Relaxed structures: Mo3WS8

One point defect at a time was put into Mo3WS8: S vacancy (site 2 of 4); S vacancy (site 4 of 4); W-on-Mo antisite (site 1 of 2). The perfect cell has 24 atoms. Its lattice was held, and the atoms relaxed.

A neutral S vacancy (site 2 of 4) in Mo3WS8 (Imm2), 24-atom cell, relaxed in r2SCAN+D3(BJ):
23
Lattice="3.1689 5.4886 0 -3.1692 5.4888 0 1.5846 -2.7444 12.3603" pbc="T T T"
S 0.003 1.826 1.543
S -1.587 4.576 1.546
S 1.588 4.572 1.543
S -0.002 7.319 1.547
Mo 0.005 3.655 3.099
W -1.59 6.406 3.103
Mo 1.59 6.4 3.103
W -0.005 9.15 3.103
S 0.003 1.83 4.66
S -1.584 4.573 4.658
S 1.585 4.57 4.66
S -0.002 7.319 4.658
S 1.595 0.922 7.713
S 3.168 3.647 7.713
S 1.573 6.411 7.713
Mo 1.605 -0.927 9.261
Mo 3.168 1.83 9.262
Mo -0.001 1.855 9.261
Mo 1.562 4.562 9.261
S 1.556 0.899 10.807
S -0.001 3.66 10.793
S 3.168 3.692 10.807
S 1.612 6.388 10.807

A neutral S vacancy (site 2 of 4) in Mo3WS8 (Imm2), 24-atom cell, relaxed in rVV10:
23
Lattice="3.2152 5.5689 0 -3.2156 5.5691 0 1.6078 -2.7846 12.4356" pbc="T T T"
S 0.003 1.853 1.54
S -1.61 4.642 1.543
S 1.611 4.639 1.541
S -0.002 7.425 1.544
Mo 0.006 3.708 3.12
W -1.613 6.499 3.124
Mo 1.614 6.493 3.123
W -0.005 9.284 3.123
S 0.003 1.857 4.704
S -1.607 4.639 4.702
S 1.608 4.637 4.704
S -0.002 7.426 4.702
S 1.617 0.935 7.744
S 3.214 3.702 7.744
S 1.597 6.504 7.744
Mo 1.628 -0.939 9.314
Mo -0.001 1.882 9.314
Mo 3.215 1.857 9.315
Mo 1.585 4.63 9.314
S 1.58 0.914 10.884
S -0.001 3.714 10.867
S 3.215 3.745 10.884
S 1.633 6.483 10.884

A neutral S vacancy (site 4 of 4) in Mo3WS8 (Imm2), 24-atom cell, relaxed in r2SCAN+D3(BJ):
23
Lattice="3.1689 5.4886 0 -3.1692 5.4888 0 1.5846 -2.7444 12.3603" pbc="T T T"
S -1.586 4.575 1.544
S 0.027 1.849 1.556
S 1.581 4.54 1.557
S -0.031 7.336 1.553
Mo -0.031 3.677 3.11
W -1.598 6.37 3.096
Mo 1.591 6.399 3.1
W 0.022 9.175 3.096
S 0.001 7.317 4.644
S -0.004 1.812 4.656
S 1.597 4.586 4.656
S 1.586 0.911 7.704
S -0.002 3.66 7.704
S 3.173 3.66 7.704
S 1.586 6.403 7.703
Mo 1.586 -0.915 9.261
Mo 0.001 1.829 9.257
Mo 3.17 1.829 9.257
Mo 1.586 4.573 9.257
S 1.586 0.915 10.812
S 0.002 3.658 10.813
S 3.169 3.658 10.813
S 1.586 6.403 10.811

A neutral S vacancy (site 4 of 4) in Mo3WS8 (Imm2), 24-atom cell, relaxed in rVV10:
23
Lattice="3.2152 5.5689 0 -3.2156 5.5691 0 1.6078 -2.7846 12.4356" pbc="T T T"
S -1.609 4.641 1.542
S 0.026 1.875 1.556
S 1.604 4.608 1.556
S -0.029 7.442 1.552
Mo -0.032 3.731 3.133
W -1.621 6.461 3.118
Mo 1.614 6.492 3.123
W 0.024 9.31 3.118
S -0.004 1.839 4.701
S 1.62 4.652 4.701
S 0.001 7.424 4.689
S 1.609 0.925 7.736
S -0.002 3.714 7.736
S 3.219 3.714 7.736
S 1.609 6.497 7.736
Mo 1.609 -0.928 9.315
Mo 0.001 1.856 9.311
Mo 3.216 1.856 9.311
Mo 1.609 4.641 9.312
S 1.609 0.929 10.89
S 0.002 3.712 10.89
S 3.216 3.712 10.89
S 1.609 6.497 10.888

A neutral W-on-Mo antisite (site 1 of 2) in Mo3WS8 (Imm2), 24-atom cell, relaxed in r2SCAN+D3(BJ):
{"group": "Fmm2", "cell": {"a": 6.338, "b": 24.721, "c": 10.977}, "sites": [["Mo", "4a", 0, 0, 0.2916], ["Mo", "8b", 0.25, 0.25, 0.2084], ["Mo", "8c", 0, 0.25, 0.9584], ["S", "8c", 0, 0.0629, 0.9582], ["S", "8c", 0, 0.0631, 0.4585], ["S", "8c", 0, 0.1871, 0.7917], ["S", "8c", 0, 0.1872, 0.2918], ["S", "16e", 0.2497, 0.0631, 0.7081], ["S", "16e", 0.25, 0.1871, 0.5418], ["W", "4a", 0, 0, 0.791], ["W", "8d", 0.2491, 0, 0.5419]]}

A neutral W-on-Mo antisite (site 1 of 2) in Mo3WS8 (Imm2), 24-atom cell, relaxed in rVV10:
24
Lattice="3.2152 5.5689 0 -3.2156 5.5691 0 1.6078 -2.7846 12.4356" pbc="T T T"
S 0.002 1.857 1.526
S -1.608 4.641 1.529
S 1.608 4.638 1.526
S -0.002 7.426 1.526
W 0.006 3.709 3.109
W -1.608 6.504 3.109
Mo 1.608 6.497 3.109
W -0.006 9.278 3.109
S 0.002 1.857 4.692
S -1.608 4.641 4.689
S 1.608 4.638 4.692
S -0.002 7.426 4.692
S 1.608 0.929 7.75
S 0 3.713 7.75
S 3.215 3.713 7.75
S 1.607 6.497 7.751
Mo 1.608 -0.928 9.327
Mo 0 1.857 9.327
Mo 3.215 1.857 9.327
Mo 1.608 4.641 9.327
S 1.608 0.928 10.903
S 0 3.713 10.903
S 3.215 3.713 10.903
S 1.607 6.497 10.903
